Computed properties of In4GaP5 (I-4m2)

This crystal was built from In4GaSb5 (I-4m2; itself made from InSb by substitution) by replacing Sb by P.

How was it computed?
PBE: plane-wave DFT (our DFT code), gave the structure
HSE06: hybrid DFT (our DFT code), at the PBE geometry
PET-OMAD-S: machine-learned potential, relaxed for itself

Computing times, on virtual CPUs of a shared Intel Xeon (Granite Rapids) server
Method | k-points | One run
PBE (our DFT code) | 6×6×6 | 1.7 min on 1 CPU
r2SCAN+rVV10 (VASP) | 6×6×6 | not given
HSE06 (our DFT code) | 3×3×3 | 4.7 min on 1 CPU
PET-OMAD-S | n/a | under 1 s on 1 CPU
One run is the wall time to compute the 10-atom cell from scratch, at fixed geometry with those k-points, plus any analysis of its bands, orbitals and charges, which differs between methods.

The formation energy's elemental references include orthorhombic P. The hardness isn't simulated, but is estimated as 0.151 times the shear modulus, by Teter's empirical rule. In tests on known covalent crystals, that was typically within 20% of the measured hardness, and at times 50% off. It leaves out the hardening of real samples by alloying, dopants and other defects.

Where are the atoms?
Tetragonal, I-4m2 (No. 119), with a = 4.147 Å, c = 29.408 Å
Ga 2a (0, 0, 0)
In 4e (0, 0, 0.4044), 4e (0, 0, 0.1985)
P 4f (1/2, 0, 0.0439), 4f (0, 1/2, 0.1471), 2d (1/2, 0, 1/4)

In has 4 P at 2.57 Å; Ga has 4 P at 2.44 Å.

What does the calculation predict?
Property | PBE | HSE06 | PET-OMAD-S
Band gap (eV) | 0.54 | 1.35 | n/a
Formation energy (eV/atom) | −0.264 | n/a | −0.229
Volume per atom (Å³) | 25.28 | n/a | 24.29
Bulk modulus (GPa) | 62 | n/a | 68
Vickers hardness estimate (GPa) | 5.1 | n/a | 4.9
Shear modulus (GPa) | 34 | n/a | 33

In PBE the gap is direct; the valence edge is mainly P p; the conduction edge is mainly P s and In s.

What is known of its stability?
At 0 K, PBE finds no imaginary vibration at the zone centre.